Relaxed structures: Fe3CoPdNi

In Fe3CoPdNi, every Pd atom was replaced by Mn or Pt. Each began in the structure of Fe3CoPdNi, and the atoms and the lattice relaxed within its symmetry.

Fe3CoPdNi (P4mm), spin-polarized, relaxed in PBEsol (VASP):
{"group": "P4mm", "cell": {"a": 2.623, "c": 10.19}, "sites": [["Co", "1b", 0.5, 0.5, 0.5105], ["Fe", "1a", 0, 0, 0.3548], ["Fe", "1a", 0, 0, 0.6608], ["Fe", "1a", 0, 0, 0.9837], ["Ni", "1b", 0.5, 0.5, 0.8215], ["Pd", "1b", 0.5, 0.5, 0.1687]]}

Fe3CoPtNi (P4mm), spin-polarized, relaxed in PBEsol (VASP):
{"group": "P4mm", "cell": {"a": 2.641, "c": 10.128}, "sites": [["Co", "1b", 0.5, 0.5, 0.513], ["Fe", "1a", 0, 0, 0.3556], ["Fe", "1a", 0, 0, 0.6605], ["Fe", "1a", 0, 0, 0.9828], ["Ni", "1b", 0.5, 0.5, 0.8196], ["Pt", "1b", 0.5, 0.5, 0.1685]]}

Fe3CoMnNi (P4mm), held on the lattice of Fe3CoPdNi, spin-polarized, relaxed in PBEsol (VASP):
{"group": "P4mm", "cell": {"a": 2.624, "c": 10.188}, "sites": [["Co", "1b", 0.5, 0.5, 0.4928], ["Fe", "1a", 0, 0, 0.3413], ["Fe", "1a", 0, 0, 0.6608], ["Fe", "1a", 0, 0, 0.9981], ["Mn", "1b", 0.5, 0.5, 0.1738], ["Ni", "1b", 0.5, 0.5, 0.8331]]}
